Relaxed structures: Al2B3N5

Hydrostatic pressure was applied to Al2B3N5. The atoms and the lattice relaxed at each pressure.

Al2B3N5 (R3m), relaxed in LAK (VASP):
{"group": "R3m", "cell": {"a": 2.8, "c": 34.308}, "sites": [["Al", "3a", 0, 0, 0.0043], ["Al", "3a", 0, 0, 0.595], ["B", "3a", 0, 0, 0.1952], ["B", "3a", 0, 0, 0.4077], ["B", "3a", 0, 0, 0.8013], ["N", "3a", 0, 0, 0.059], ["N", "3a", 0, 0, 0.2398], ["N", "3a", 0, 0, 0.4526], ["N", "3a", 0, 0, 0.6488], ["N", "3a", 0, 0, 0.8462]]}

Al2B3N5 (R3m), relaxed in vdW-DF2 (SIESTA):
{"group": "R3m", "cell": {"a": 2.853, "c": 34.825}, "sites": [["Al", "3a", 0, 0, 0.0041], ["Al", "3a", 0, 0, 0.5948], ["B", "3a", 0, 0, 0.1954], ["B", "3a", 0, 0, 0.4078], ["B", "3a", 0, 0, 0.8015], ["N", "3a", 0, 0, 0.0589], ["N", "3a", 0, 0, 0.2399], ["N", "3a", 0, 0, 0.4526], ["N", "3a", 0, 0, 0.6488], ["N", "3a", 0, 0, 0.8462]]}

Al2B3N5 (R3m), at 5 GPa, relaxed in r2SCAN (VASP):
{"group": "R3m", "cell": {"a": 2.772, "c": 34.063}, "sites": [["Al", "3a", 0, 0, 0.405], ["Al", "3a", 0, 0, 0.9955], ["B", "3a", 0, 0, 0.1987], ["B", "3a", 0, 0, 0.5922], ["B", "3a", 0, 0, 0.805], ["N", "3a", 0, 0, 0.1539], ["N", "3a", 0, 0, 0.3513], ["N", "3a", 0, 0, 0.5473], ["N", "3a", 0, 0, 0.7605], ["N", "3a", 0, 0, 0.9407]]}

Al2B3N5 (R3m), at 5 GPa, relaxed in PBEsol (Quantum ESPRESSO):
{"group": "R3m", "cell": {"a": 2.766, "c": 34.156}, "sites": [["Al", "3a", 0, 0, 0.0049], ["Al", "3a", 0, 0, 0.5949], ["B", "3a", 0, 0, 0.1947], ["B", "3a", 0, 0, 0.408], ["B", "3a", 0, 0, 0.8013], ["N", "3a", 0, 0, 0.0598], ["N", "3a", 0, 0, 0.239], ["N", "3a", 0, 0, 0.4528], ["N", "3a", 0, 0, 0.6487], ["N", "3a", 0, 0, 0.846]]}

Al2B3N5 (R3m), at 5 GPa, relaxed in LAK (VASP):
{"group": "R3m", "cell": {"a": 2.782, "c": 34.145}, "sites": [["Al", "3a", 0, 0, 0.0044], ["Al", "3a", 0, 0, 0.595], ["B", "3a", 0, 0, 0.1952], ["B", "3a", 0, 0, 0.4077], ["B", "3a", 0, 0, 0.8013], ["N", "3a", 0, 0, 0.0591], ["N", "3a", 0, 0, 0.2397], ["N", "3a", 0, 0, 0.4526], ["N", "3a", 0, 0, 0.6488], ["N", "3a", 0, 0, 0.8462]]}

Al2B3N5 (R3m), at 5 GPa, relaxed in vdW-DF2 (SIESTA):
{"group": "R3m", "cell": {"a": 2.832, "c": 34.624}, "sites": [["Al", "3a", 0, 0, 0.0042], ["Al", "3a", 0, 0, 0.5948], ["B", "3a", 0, 0, 0.1953], ["B", "3a", 0, 0, 0.4078], ["B", "3a", 0, 0, 0.8014], ["N", "3a", 0, 0, 0.0589], ["N", "3a", 0, 0, 0.2399], ["N", "3a", 0, 0, 0.4527], ["N", "3a", 0, 0, 0.6488], ["N", "3a", 0, 0, 0.8462]]}

Al2B3N5 (R3m), at 10 GPa, relaxed in r2SCAN (VASP):
{"group": "R3m", "cell": {"a": 2.756, "c": 33.913}, "sites": [["Al", "3a", 0, 0, 0.0046], ["Al", "3a", 0, 0, 0.595], ["B", "3a", 0, 0, 0.195], ["B", "3a", 0, 0, 0.4078], ["B", "3a", 0, 0, 0.8013], ["N", "3a", 0, 0, 0.0593], ["N", "3a", 0, 0, 0.2395], ["N", "3a", 0, 0, 0.4527], ["N", "3a", 0, 0, 0.6487], ["N", "3a", 0, 0, 0.8461]]}

Al2B3N5 (R3m), at 10 GPa, relaxed in PBEsol (Quantum ESPRESSO):
{"group": "R3m", "cell": {"a": 2.749, "c": 34.002}, "sites": [["Al", "3a", 0, 0, 0.405], ["Al", "3a", 0, 0, 0.995], ["B", "3a", 0, 0, 0.1988], ["B", "3a", 0, 0, 0.592], ["B", "3a", 0, 0, 0.8054], ["N", "3a", 0, 0, 0.154], ["N", "3a", 0, 0, 0.3513], ["N", "3a", 0, 0, 0.5472], ["N", "3a", 0, 0, 0.7611], ["N", "3a", 0, 0, 0.9402]]}

Al2B3N5 (R3m), at 10 GPa, relaxed in LAK (VASP):
{"group": "R3m", "cell": {"a": 2.765, "c": 33.992}, "sites": [["Al", "3a", 0, 0, 0.0044], ["Al", "3a", 0, 0, 0.5951], ["B", "3a", 0, 0, 0.1951], ["B", "3a", 0, 0, 0.4077], ["B", "3a", 0, 0, 0.8013], ["N", "3a", 0, 0, 0.0591], ["N", "3a", 0, 0, 0.2397], ["N", "3a", 0, 0, 0.4527], ["N", "3a", 0, 0, 0.6488], ["N", "3a", 0, 0, 0.8462]]}

Al2B3N5 (R3m), at 10 GPa, relaxed in vdW-DF2 (SIESTA):
{"group": "R3m", "cell": {"a": 2.813, "c": 34.44}, "sites": [["Al", "3a", 0, 0, 0.0043], ["Al", "3a", 0, 0, 0.5949], ["B", "3a", 0, 0, 0.1953], ["B", "3a", 0, 0, 0.4077], ["B", "3a", 0, 0, 0.8014], ["N", "3a", 0, 0, 0.0589], ["N", "3a", 0, 0, 0.2399], ["N", "3a", 0, 0, 0.4527], ["N", "3a", 0, 0, 0.6488], ["N", "3a", 0, 0, 0.8462]]}

Al2B3N5 (R3m), at 20 GPa, relaxed in r2SCAN (VASP):
{"group": "R3m", "cell": {"a": 2.726, "c": 33.638}, "sites": [["Al", "3a", 0, 0, 0.0048], ["Al", "3a", 0, 0, 0.5951], ["B", "3a", 0, 0, 0.1948], ["B", "3a", 0, 0, 0.4077], ["B", "3a", 0, 0, 0.8012], ["N", "3a", 0, 0, 0.0594], ["N", "3a", 0, 0, 0.2394], ["N", "3a", 0, 0, 0.4527], ["N", "3a", 0, 0, 0.6487], ["N", "3a", 0, 0, 0.8461]]}

Al2B3N5 (R3m), at 20 GPa, relaxed in PBEsol (Quantum ESPRESSO):
{"group": "R3m", "cell": {"a": 2.719, "c": 33.721}, "sites": [["Al", "3a", 0, 0, 0.0052], ["Al", "3a", 0, 0, 0.5951], ["B", "3a", 0, 0, 0.1945], ["B", "3a", 0, 0, 0.4079], ["B", "3a", 0, 0, 0.8011], ["N", "3a", 0, 0, 0.0599], ["N", "3a", 0, 0, 0.2388], ["N", "3a", 0, 0, 0.4529], ["N", "3a", 0, 0, 0.6487], ["N", "3a", 0, 0, 0.8459]]}

Al2B3N5 (R3m), at 20 GPa, relaxed in LAK (VASP):
{"group": "R3m", "cell": {"a": 2.735, "c": 33.712}, "sites": [["Al", "3a", 0, 0, 0.4048], ["Al", "3a", 0, 0, 0.9954], ["B", "3a", 0, 0, 0.1988], ["B", "3a", 0, 0, 0.5924], ["B", "3a", 0, 0, 0.805], ["N", "3a", 0, 0, 0.1538], ["N", "3a", 0, 0, 0.3512], ["N", "3a", 0, 0, 0.5473], ["N", "3a", 0, 0, 0.7604], ["N", "3a", 0, 0, 0.9408]]}

Al2B3N5 (R3m), at 20 GPa, relaxed in vdW-DF2 (SIESTA):
{"group": "R3m", "cell": {"a": 2.777, "c": 34.105}, "sites": [["Al", "3a", 0, 0, 0.405], ["Al", "3a", 0, 0, 0.9956], ["B", "3a", 0, 0, 0.1987], ["B", "3a", 0, 0, 0.5924], ["B", "3a", 0, 0, 0.8049], ["N", "3a", 0, 0, 0.1538], ["N", "3a", 0, 0, 0.3512], ["N", "3a", 0, 0, 0.5473], ["N", "3a", 0, 0, 0.7602], ["N", "3a", 0, 0, 0.941]]}
